Orthorhombic Ta3Nb5 from first principles

This crystal was derived from Ta3Mo5 (Pmmm; itself made from Mo by substitution) by replacing Mo by Nb.

How was it computed?
Structure relaxed by r2SCAN in the program VASP. Relaxed separately: PBEsol (Quantum ESPRESSO) and the machine-learned potential MACE-MPA-0.

Computing times, on virtual CPUs of a shared Intel Xeon server
Method | k-points | One run
r2SCAN (VASP) | 12×9×4 | not given
r2SCAN (GPAW) | 12×9×4 | 6.6 min on 8 CPUs
PBEsol (Quantum ESPRESSO) | 12×9×4 | not given
MS2 (VASP) | 12×9×4 | not given
MACE-MPA-0 | n/a | under 1 s on 1 CPU
One run is the wall time to compute the 8-atom cell from scratch, at fixed geometry with those k-points, plus any analysis of its bands, orbitals and charges, which differs between methods.

The density of states is a broadened average over interpolated bands, and can be 20% or more from the value at the Fermi level itself.

What does the calculation predict?
Method | Formation energy (eV/atom) | Volume per atom (Å³) | Bulk modulus (GPa) | Density of states at E_F (states/eV per atom)
r2SCAN | −0.001 | 18.03 | n/a | 1.38
PBEsol | −0.002 | 17.54 | n/a | 1.42
MACE-MPA-0 | −0.005 | 18.31 | 176 | n/a

It has no band gap in r2SCAN, and the states at the Fermi level are mainly Nb d and Ta d.

What is known of its stability?
At 0 K, MACE-MPA-0 finds no imaginary vibration in a supercell of 64 atoms.

Where are the atoms?
data_Ta3Nb5
_symmetry_space_group_name_H-M 'Pmmm'
_symmetry_Int_Tables_number 47
_cell_length_a 3.307
_cell_length_b 4.666
_cell_length_c 9.349
_cell_angle_alpha 90
_cell_angle_beta 90
_cell_angle_gamma 90
loop_
_atom_site_label
_atom_site_fract_x
_atom_site_fract_y
_atom_site_fract_z
Nb1 0 0 0
Nb2 0.5 0 0.2534
Nb3 0 0 0.5
Nb4 0.5 0.5 0
Ta1 0 0.5 0.248
Ta2 0.5 0.5 0.5